Relaxed structures: Mg2CdZnO4

In Mg2CdZnO4, one Cd atom in 4 (site 2 of 2) was replaced by Ga or In. All runs used one cell of 32 atoms, in which the atoms and the lattice relaxed.

Mg2CdZnO4 (Cm), relaxed in r2SCAN:
{"group": "Cm", "cell": {"a": 20.258, "b": 3.08, "c": 5.385, "beta": 95.24}, "sites": [["Cd", "2a", 0.2451, 0.5, 0.2458], ["Cd", "2a", 0.3799, 0.5, 0.6298], ["Mg", "2a", 0.1211, 0.5, 0.8693], ["Mg", "2a", 0.1227, 0, 0.3761], ["Mg", "2a", 0.2473, 0, 0.7502], ["Mg", "2a", 0.3769, 0, 0.1257], ["O", "2a", 0.0623, 0, 0.6788], ["O", "2a", 0.0656, 0.5, 0.1935], ["O", "2a", 0.1774, 0, 0.0388], ["O", "2a", 0.1833, 0.5, 0.578], ["O", "2a", 0.3123, 0.5, 0.9373], ["O", "2a", 0.3124, 0, 0.438], ["O", "2a", 0.4399, 0.5, 0.296], ["O", "2a", 0.4467, 0, 0.8384], ["Zn", "2a", 0.0028, 0.5, 0.4971], ["Zn", "2a", 0.0038, 0, 0.007]]}

Mg2CdZnO4 (Cm), relaxed in PBE:
{"group": "Cm", "cell": {"a": 20.501, "b": 3.119, "c": 5.452, "beta": 95.28}, "sites": [["Cd", "2a", 0.2451, 0.5, 0.2457], ["Cd", "2a", 0.3797, 0.5, 0.6299], ["Mg", "2a", 0.1213, 0.5, 0.8692], ["Mg", "2a", 0.1228, 0, 0.3759], ["Mg", "2a", 0.2474, 0, 0.75], ["Mg", "2a", 0.3767, 0, 0.1261], ["O", "2a", 0.0627, 0, 0.6783], ["O", "2a", 0.066, 0.5, 0.1935], ["O", "2a", 0.1774, 0, 0.0383], ["O", "2a", 0.1834, 0.5, 0.5782], ["O", "2a", 0.3122, 0.5, 0.9373], ["O", "2a", 0.3123, 0, 0.438], ["O", "2a", 0.4395, 0.5, 0.2958], ["O", "2a", 0.4466, 0, 0.8389], ["Zn", "2a", 0.0029, 0.5, 0.4975], ["Zn", "2a", 0.0037, 0, 0.0075]]}

Ga substituting for Cd (site 2 of 2) in Mg2CdZnO4 (Cm), 1 in 4, relaxed in r2SCAN:
32
Lattice="0.0024 6.1662 0.002 0.4798 3.0815 -5.3244 -10.0847 -1.5455 0.013" pbc="T T T"
Zn -9.522 1.539 -5.276
Zn -9.537 4.619 -5.294
O -6.037 4.635 -5.09
O -6.032 7.689 -5.096
Mg -2.048 4.617 -4.657
Mg -2.047 7.709 -4.657
O -8.391 3.069 -4.294
O -8.4 6.175 -4.291
Cd -4.782 3.079 -3.999
Cd -4.695 6.163 -3.979
O -0.858 6.161 -3.769
O -0.963 3.079 -3.676
Mg -7.301 1.534 -3.309
Mg -7.311 4.625 -3.313
O -3.38 1.676 -2.9
O -3.379 4.486 -2.901
Zn -9.808 3.07 -2.667
Zn -9.81 6.171 -2.667
O -6.187 3.085 -2.225
O -6.166 6.16 -2.24
Ga -2.294 3.081 -1.964
Cd -2.226 6.164 -1.968
O -8.666 1.537 -1.694
O -8.712 4.625 -1.667
Mg -4.972 1.538 -1.303
Mg -4.974 4.624 -1.304
O -1.13 1.689 -0.972
O -1.13 4.47 -0.975
Mg -7.575 0.002 -0.678
Mg -7.573 3.077 -0.675
O -3.65 3.081 -0.415
O -3.772 -0.002 -0.336

Ga substituting for Cd (site 2 of 2) in Mg2CdZnO4 (Cm), 1 in 4, relaxed in PBE:
32
Lattice="0.0029 6.2477 0.0025 0.4829 3.1219 -5.3895 -10.2073 -1.5667 0.0073" pbc="T T T"
Zn -9.659 4.68 -5.364
Zn -9.63 1.56 -5.333
O -6.11 4.695 -5.158
O -6.106 7.791 -5.162
Mg -2.077 4.677 -4.715
Mg -2.076 7.81 -4.715
O -8.487 3.111 -4.347
O -8.495 6.254 -4.344
Cd -4.841 3.119 -4.049
Cd -4.763 6.243 -4.033
O -0.878 6.241 -3.819
O -0.976 3.118 -3.744
Mg -7.389 1.555 -3.35
Mg -7.399 4.685 -3.356
O -3.426 1.693 -2.941
O -3.423 4.548 -2.943
Zn -9.928 3.112 -2.701
Zn -9.93 6.252 -2.701
O -6.261 3.126 -2.254
O -6.238 6.241 -2.269
Ga -2.329 3.121 -1.99
Cd -2.256 6.244 -1.992
O -8.765 1.556 -1.718
O -8.814 4.686 -1.686
Mg -5.03 1.556 -1.321
Mg -5.033 4.686 -1.321
O -1.153 1.716 -0.993
O -1.154 4.522 -0.996
Mg -7.664 0.002 -0.688
Mg -7.661 3.117 -0.685
O -3.704 3.12 -0.416
O -3.823 -0.003 -0.344

In substituting for Cd (site 2 of 2) in Mg2CdZnO4 (Cm), 1 in 4, relaxed in r2SCAN:
32
Lattice="0.0026 6.1869 0.0024 0.4917 3.0916 -5.3844 -10.161 -1.5509 0.0285" pbc="T T T"
Zn -9.596 1.54 -5.333
Zn -9.578 4.634 -5.306
O -6.085 4.644 -5.159
O -6.08 7.721 -5.159
Mg -2.069 4.634 -4.696
Mg -2.068 7.732 -4.695
O -8.426 3.086 -4.325
O -8.43 6.189 -4.323
Cd -4.827 3.089 -4.051
Cd -4.782 6.184 -4.035
O -0.924 3.088 -3.757
O -0.858 6.181 -3.782
Mg -7.357 1.541 -3.343
Mg -7.347 4.639 -3.341
O -3.489 1.591 -2.992
O -3.486 4.59 -2.993
Zn -9.829 3.104 -2.7
Zn -9.83 6.17 -2.701
O -6.224 6.183 -2.255
O -6.228 3.093 -2.247
In -2.259 3.091 -1.983
Cd -2.247 6.184 -1.978
O -8.739 1.544 -1.716
O -8.744 4.639 -1.697
Mg -5.039 1.531 -1.316
Mg -5.037 4.65 -1.314
O -1.055 1.594 -0.866
O -1.054 4.588 -0.866
Mg -7.639 -0.001 -0.683
Mg -7.631 3.09 -0.682
O -3.739 3.091 -0.355
O -3.805 -0.003 -0.334

In substituting for Cd (site 2 of 2) in Mg2CdZnO4 (Cm), 1 in 4, relaxed in PBE:
32
Lattice="0.004 6.2608 0.0036 0.5054 3.1276 -5.4537 -10.2849 -1.5718 0.0418" pbc="T T T"
Zn -9.69 4.685 -5.36
Zn -9.699 7.815 -5.39
O -6.149 4.697 -5.223
O -6.143 7.812 -5.222
Mg -2.092 4.687 -4.747
Mg -2.09 7.822 -4.746
O -8.512 3.122 -4.375
O -8.516 6.262 -4.373
Cd -4.879 3.125 -4.096
Cd -4.837 6.256 -4.08
O -0.939 3.121 -3.794
O -0.865 6.251 -3.816
Mg -7.438 1.559 -3.38
Mg -7.426 4.692 -3.378
O -3.526 1.607 -3.026
O -3.522 4.644 -3.027
Zn -9.94 3.139 -2.731
Zn -9.94 6.242 -2.731
O -6.296 3.129 -2.268
O -6.293 6.255 -2.276
In -2.287 3.126 -2
Cd -2.274 6.257 -1.994
O -8.838 1.562 -1.736
O -8.841 4.694 -1.712
Mg -5.096 1.547 -1.325
Mg -5.094 4.705 -1.321
O -1.08 1.612 -0.859
O -1.079 4.641 -0.859
Mg -7.728 -0.002 -0.686
Mg -7.718 3.125 -0.684
O -3.786 3.127 -0.351
O -3.856 -0.004 -0.333
